Relaxed structures: Fe4Pt2Pd3

Films of Fe4Pt2Pd3 with (100) faces were cut to different thicknesses. Each has the bulk's composition, and bare surfaces. Indices refer to the conventional cell of the ordered crystal (C2/m). The in-plane lattice was held at the bulk's, and all atoms relaxed.

The (100) surface of Fe4Pt2Pd3 (C2/m), 4.0 Å film, spin-polarized, relaxed in r2SCAN:
9
Lattice="8.146 0 0 0 3.8168 0 0 0 15.6829" pbc="T T F"
Pt 2.694 0 6.524
Pd 5.456 0 6.514
Fe 8.027 0 6.738
Fe 3.926 1.908 7.698
Pd 1.214 1.908 7.841
Fe 6.649 1.908 7.985
Fe 2.547 0 8.945
Pd 5.119 0 9.169
Pt 7.881 0 9.159

The (100) surface of Fe4Pt2Pd3 (C2/m), 4.0 Å film, spin-polarized, relaxed in PBEsol:
9
Lattice="8.009 0 0 0 3.8003 0 0 0 15.6829" pbc="T T F"
Pt 2.635 0 6.527
Pd 5.371 0 6.521
Fe 7.874 0 6.75
Fe 3.933 1.9 7.617
Pd 1.194 1.9 7.841
Fe 6.464 1.9 8.066
Fe 2.523 0 8.933
Pd 5.026 0 9.162
Pt 7.762 0 9.155

The (100) surface of Fe4Pt2Pd3 (C2/m), 12.0 Å film, spin-polarized, relaxed in r2SCAN:
27
Lattice="8.146 0 0 0 3.8168 0 0 0 23.6649" pbc="T T F"
Pd 5.452 0 6.434
Pt 2.751 0 6.614
Fe 8.048 0 6.641
Pd 1.21 1.908 7.705
Fe 3.983 1.908 7.723
Fe 6.696 1.908 7.804
Pd 5.223 0 9.095
Fe 2.529 0 9.151
Pt 8.053 0 9.193
Fe 1.171 1.908 10.467
Pt 3.803 1.908 10.468
Pd 6.623 1.908 10.514
Pd 2.429 0 11.832
Fe 5.134 0 11.78
Fe 7.869 0 11.885
Pt 1.054 1.908 13.196
Fe 3.687 1.908 13.198
Pd 6.38 1.908 13.151
Fe 2.329 0 14.514
Pt 4.951 0 14.472
Pd 7.781 0 14.57
Fe 0.875 1.908 15.942
Fe 6.308 1.908 15.861
Pd 3.647 1.908 15.96
Fe 4.956 0 17.024
Pt 2.107 0 17.051
Pd 7.551 0 17.231

The (100) surface of Fe4Pt2Pd3 (C2/m), 12.0 Å film, spin-polarized, relaxed in PBEsol:
27
Lattice="8.009 0 0 0 3.8003 0 0 0 23.6649" pbc="T T F"
Pd 5.292 0 6.499
Pt 2.624 0 6.637
Fe 7.828 0 6.704
Pd 1.149 1.9 7.767
Fe 3.853 1.9 7.773
Fe 6.527 1.9 7.854
Pd 5.101 0 9.129
Fe 2.46 0 9.176
Pt 7.888 0 9.225
Fe 1.127 1.9 10.49
Pt 3.723 1.9 10.486
Pd 6.486 1.9 10.524
Pd 2.388 0 11.832
Fe 5.05 0 11.789
Fe 7.735 0 11.876
Pd 6.298 1.9 13.141
Pt 1.053 1.9 13.179
Fe 3.649 1.9 13.175
Pt 4.897 0 14.44
Fe 2.316 0 14.489
Pd 7.684 0 14.536
Fe 6.257 1.9 15.811
Fe 0.923 1.9 15.892
Pd 3.626 1.9 15.898
Pt 2.152 0 17.028
Fe 4.956 0 16.961
Pd 7.492 0 17.166

The (100) surface of Fe4Pt2Pd3 (C2/m), 16.0 Å film, spin-polarized, relaxed in r2SCAN:
36
Lattice="8.146 0 0 0 3.8168 0 0 0 27.6559" pbc="T T F"
Pd 5.508 0 6.384
Pt 2.805 0 6.626
Fe 8.083 0 6.612
Pd 1.229 1.908 7.688
Fe 4.111 1.908 7.673
Fe 6.706 1.908 7.803
Fe 2.55 0 9.13
Pd 5.247 0 9.078
Pt 8.071 0 9.165
Pt 3.802 1.908 10.417
Fe 1.167 1.908 10.463
Pd 6.637 1.908 10.503
Pd 2.455 0 11.804
Fe 5.147 0 11.765
Fe 7.9 0 11.842
Pd 6.402 1.908 13.141
Pt 1.089 1.908 13.173
Fe 3.725 1.908 13.15
Fe 2.346 0 14.506
Pt 4.983 0 14.483
Pd 7.816 0 14.515
Fe 6.318 1.908 15.814
Fe 0.925 1.908 15.891
Pd 3.617 1.908 15.852
Pt 2.27 0 17.239
Fe 4.905 0 17.193
Pd 7.581 0 17.153
Fe 3.522 1.908 18.526
Pt 6.147 1.908 18.491
Pd 0.824 1.908 18.578
Fe 7.511 0 19.853
Fe 1.961 0 19.983
Pd 4.843 0 19.968
Pt 3.267 1.908 21.03
Fe 6.135 1.908 21.043
Pd 0.564 1.908 21.272

The (100) surface of Fe4Pt2Pd3 (C2/m), 16.0 Å film, spin-polarized, relaxed in PBEsol:
36
Lattice="8.009 0 0 0 3.8003 0 0 0 27.6559" pbc="T T F"
Pd 5.291 0 6.496
Pt 2.623 0 6.634
Fe 7.828 0 6.694
Pd 1.146 1.9 7.763
Fe 3.85 1.9 7.777
Fe 6.524 1.9 7.852
Pd 5.099 0 9.129
Fe 2.455 0 9.175
Pt 7.879 0 9.215
Fe 1.123 1.9 10.485
Pt 3.72 1.9 10.482
Pd 6.481 1.9 10.527
Pd 2.391 0 11.829
Fe 5.043 0 11.804
Fe 7.738 0 11.855
Pt 1.058 1.9 13.174
Fe 3.657 1.9 13.17
Pd 6.294 1.9 13.15
Fe 2.313 0 14.486
Pt 4.911 0 14.482
Pd 7.684 0 14.506
Pd 3.579 1.9 15.827
Fe 6.24 1.9 15.801
Fe 0.927 1.9 15.852
Pd 7.497 0 17.129
Pt 2.249 0 17.174
Fe 4.846 0 17.171
Pt 6.1 1.9 18.441
Pd 0.871 1.9 18.527
Fe 3.514 1.9 18.481
Fe 7.455 0 19.804
Fe 2.119 0 19.879
Pd 4.824 0 19.893
Pt 3.346 1.9 21.022
Fe 6.151 1.9 20.962
Pd 0.678 1.9 21.16
